Relaxed structures: TiN

The amount of O in TiN was varied, by putting it in place of one N atom in cells of 54, 32 and 16 atoms. In each cell the atoms and the lattice relaxed.

O substituting for N in TiN (Fm-3m), 3.7% O, relaxed in PBE (Quantum ESPRESSO):
{"group": "Fm-3m", "cell": {"a": 12.75}, "sites": [["N", "24e", 0, 0, 0.3341], ["N", "32f", 0.1668, 0.1668, 0.3332], ["N", "48h", 0, 0.1658, 0.1658], ["O", "4a", 0, 0, 0], ["Ti", "4b", 0, 0, 0.5], ["Ti", "24e", 0, 0, 0.174], ["Ti", "32f", 0.1662, 0.1662, 0.1662], ["Ti", "48i", 0, 0.1678, 0.3322]]}
